Ba2Zn7Sn (P-4m2)

Ba2Zn7Sn was derived from Ba2Zn7Al (P-4m2) by replacing Al by Sn.

How was it computed?
The geometry is from r2SCAN (VASP, 520 eV cutoff) under symmetry constraints. Single-point runs followed with the hybrid HSE06 (VASP). Values from PBEsol (VASP) and the machine-learned potential PET-OMat-S follow a separate relaxation.

Computing times, on virtual CPUs of a shared Intel Xeon server
Method | k-points | One run
r2SCAN (VASP) | 7×7×3 | not given
r2SCAN (GPAW) | 7×7×3 | 12 min on 8 CPUs
PBEsol (VASP) | 7×7×3 | not given
r2SCAN+D3(BJ) (GPAW) | 7×7×3 | 8.7 min on 2 CPUs
HSE06 (VASP) | 8×8×4 | not given
PET-OMat-S | n/a | under 1 s on 1 CPU
One run is the wall time to compute the 10-atom cell from scratch, at fixed geometry with those k-points, plus any analysis of its bands, orbitals and charges, which differs between methods. HSE06 (VASP) takes its exact exchange from every second k-point along each axis.

HSE06 tends to make a metal's bands too wide and its moments too large, so a GGA is often nearer to measurement. The density of states is a broadened average over interpolated bands, and can be 20% or more from the value at the Fermi level itself.

Where are the atoms?
The crystal is tetragonal (P-4m2). Its primitive cell in fractional coordinates:
a, b, c = 4.572, 4.572, 10.881 Å; α, β, γ = 90°, 90°, 90°
Sn 0 0 0.5
Zn 0 0 0
Zn 0.5 0.5 0
Zn 0.5 0.5 0.5
Zn 0 0.5 0.6403
Zn 0.5 0 0.3597
Zn 0 0.5 0.8854
Zn 0.5 0 0.1146
Ba 0 0.5 0.2412
Ba 0.5 0 0.7588

What does the calculation predict?
Formation energy (eV/atom): r2SCAN gives −0.257, PBEsol gives −0.233, PET-OMat-S gives −0.244
Volume per atom (Å³): r2SCAN gives 22.74, PBEsol gives 21.92, PET-OMat-S gives 23.63
Bulk modulus (GPa): PET-OMat-S gives 39
Density of states at E_F (states/eV per atom): r2SCAN gives 0.59, HSE06 gives 0.50, PBEsol gives 0.63

It has no band gap in r2SCAN. It has none in HSE06 either.

What is known of its stability?
At 0 K, PET-OMat-S finds no imaginary vibration in a supercell of 40 atoms.